Relaxed structures: InGa2AlO6

One point defect at a time was put into InGa2AlO6: Ga vacancy (site 1 of 2); In vacancy; Ga-on-In antisite. The perfect cell has 40 atoms. Its lattice was held, and the atoms relaxed.

A neutral Ga vacancy (site 1 of 2) in InGa2AlO6 (R3), 40-atom cell, spin-polarized, relaxed in PBEsol (VASP):
{"group": "R3", "cell": {"a": 10.157, "c": 13.64}, "sites": [["Al", "3a", 0, 0, 0.347], ["Al", "9b", 0.0067, 0.5029, 0.3479], ["Ga", "3a", 0, 0, 0.6416], ["Ga", "9b", 0.0015, 0.5001, 0.1402], ["Ga", "9b", 0.0094, 0.5083, 0.6475], ["In", "3a", 0, 0, 0.8581], ["In", "9b", 0.0221, 0.5082, 0.8603], ["O", "9b", 0.0055, 0.8099, 0.0745], ["O", "9b", 0.0088, 0.3417, 0.7496], ["O", "9b", 0.0223, 0.1837, 0.5866], ["O", "9b", 0.0292, 0.6875, 0.5825], ["O", "9b", 0.1571, 0.4705, 0.5884], ["O", "9b", 0.1577, 0.1575, 0.7441], ["O", "9b", 0.1593, 0.0246, 0.2652], ["O", "9b", 0.1668, 0.1617, 0.4178]]}

A neutral In vacancy in InGa2AlO6 (R3), 40-atom cell, spin-polarized, relaxed in PBEsol (VASP):
{"group": "R3", "cell": {"a": 10.157, "c": 13.64}, "sites": [["Al", "3a", 0, 0, 0.3503], ["Al", "9b", 0.1664, 0.8309, 0.6829], ["Ga", "3a", 0, 0, 0.1392], ["Ga", "3a", 0, 0, 0.6734], ["Ga", "9b", 0.1663, 0.8326, 0.9796], ["Ga", "9b", 0.1716, 0.8247, 0.4728], ["In", "9b", 0.1684, 0.3377, 0.1941], ["O", "9b", 0.0031, 0.3417, 0.7475], ["O", "9b", 0.0076, 0.8327, 0.0771], ["O", "9b", 0.0083, 0.8388, 0.7433], ["O", "9b", 0.0299, 0.1822, 0.5909], ["O", "9b", 0.0308, 0.6821, 0.5846], ["O", "9b", 0.1418, 0.454, 0.586], ["O", "9b", 0.1485, 0.0119, 0.2532], ["O", "9b", 0.167, 0.6724, 0.0796]]}

A neutral Ga-on-In antisite in InGa2AlO6 (R3), 40-atom cell, relaxed in PBEsol (VASP):
{"group": "R3", "cell": {"a": 10.157, "c": 13.64}, "sites": [["Al", "3a", 0, 0, 0.3501], ["Al", "9b", 0.166, 0.8318, 0.6828], ["Ga", "3a", 0, 0, 0.1397], ["Ga", "3a", 0, 0, 0.65], ["Ga", "3a", 0, 0, 0.8582], ["Ga", "9b", 0.0042, 0.5017, 0.6464], ["Ga", "9b", 0.1682, 0.3379, 0.4732], ["In", "9b", 0.1664, 0.8326, 0.1945], ["O", "9b", 0.0053, 0.3278, 0.078], ["O", "9b", 0.0053, 0.8296, 0.0804], ["O", "9b", 0.006, 0.8484, 0.75], ["O", "9b", 0.0299, 0.6847, 0.589], ["O", "9b", 0.0316, 0.1867, 0.5883], ["O", "9b", 0.1513, 0.0151, 0.2541], ["O", "9b", 0.1665, 0.4834, 0.5836], ["O", "9b", 0.1677, 0.673, 0.0804]]}
